Relaxed structures: SnSe

In SnSe, a fraction x of the Sn atoms was replaced by Ca. Every composition used one cell of 8 atoms with 4 of these sites, and the atoms and the lattice relaxed.

CaSn3Se4 (Pm-3m), relaxed in rVV10 (our DFT code):
{"group": "Pm-3m", "cell": {"a": 6.08}, "sites": [["Ca", "1a", 0, 0, 0], ["Se", "1b", 0.5, 0.5, 0.5], ["Se", "3d", 0, 0, 0.5], ["Sn", "3c", 0, 0.5, 0.5]]}

CaSn3Se4 (Pm-3m), relaxed in SCAN+rVV10 (VASP):
{"group": "Pm-3m", "cell": {"a": 5.978}, "sites": [["Ca", "1a", 0, 0, 0], ["Se", "1b", 0.5, 0.5, 0.5], ["Se", "3d", 0, 0, 0.5], ["Sn", "3c", 0, 0.5, 0.5]]}

CaSn3Se4 (Pm-3m), relaxed in HISS (our DFT code):
{"group": "Pm-3m", "cell": {"a": 5.99}, "sites": [["Ca", "1a", 0, 0, 0], ["Se", "1b", 0.5, 0.5, 0.5], ["Se", "3d", 0, 0, 0.5], ["Sn", "3c", 0, 0.5, 0.5]]}

CaSn3Se4 (Pm-3m), relaxed in optB88-vdW (SIESTA):
{"group": "Pm-3m", "cell": {"a": 6.079}, "sites": [["Ca", "1a", 0, 0, 0], ["Se", "1b", 0.5, 0.5, 0.5], ["Se", "3d", 0, 0, 0.5], ["Sn", "3c", 0, 0.5, 0.5]]}

CaSnSe2 (P4/mmm), relaxed in rVV10 (our DFT code):
{"group": "P4/mmm", "cell": {"a": 4.273, "c": 6.038}, "sites": [["Ca", "1a", 0, 0, 0], ["Se", "1b", 0, 0, 0.5], ["Se", "1c", 0.5, 0.5, 0], ["Sn", "1d", 0.5, 0.5, 0.5]]}

CaSnSe2 (P4/mmm), relaxed in SCAN+rVV10 (VASP):
{"group": "P4/mmm", "cell": {"a": 4.215, "c": 5.955}, "sites": [["Ca", "1a", 0, 0, 0], ["Se", "1b", 0, 0, 0.5], ["Se", "1c", 0.5, 0.5, 0], ["Sn", "1d", 0.5, 0.5, 0.5]]}

CaSnSe2 (P4/mmm), relaxed in optB88-vdW (SIESTA):
{"group": "P4/mmm", "cell": {"a": 4.267, "c": 6.03}, "sites": [["Ca", "1a", 0, 0, 0], ["Se", "1b", 0, 0, 0.5], ["Se", "1c", 0.5, 0.5, 0], ["Sn", "1d", 0.5, 0.5, 0.5]]}

CaSe (Fm-3m), relaxed in rVV10 (our DFT code):
{"group": "Fm-3m", "cell": {"a": 5.957}, "sites": [["Ca", "4a", 0, 0, 0], ["Se", "4b", 0, 0, 0.5]]}

CaSe (Fm-3m), relaxed in SCAN+rVV10 (VASP):
{"group": "Fm-3m", "cell": {"a": 5.923}, "sites": [["Ca", "4a", 0, 0, 0], ["Se", "4b", 0, 0, 0.5]]}

CaSe (Fm-3m), relaxed in HISS (our DFT code):
{"group": "Fm-3m", "cell": {"a": 5.939}, "sites": [["Ca", "4a", 0, 0, 0], ["Se", "4b", 0, 0, 0.5]]}
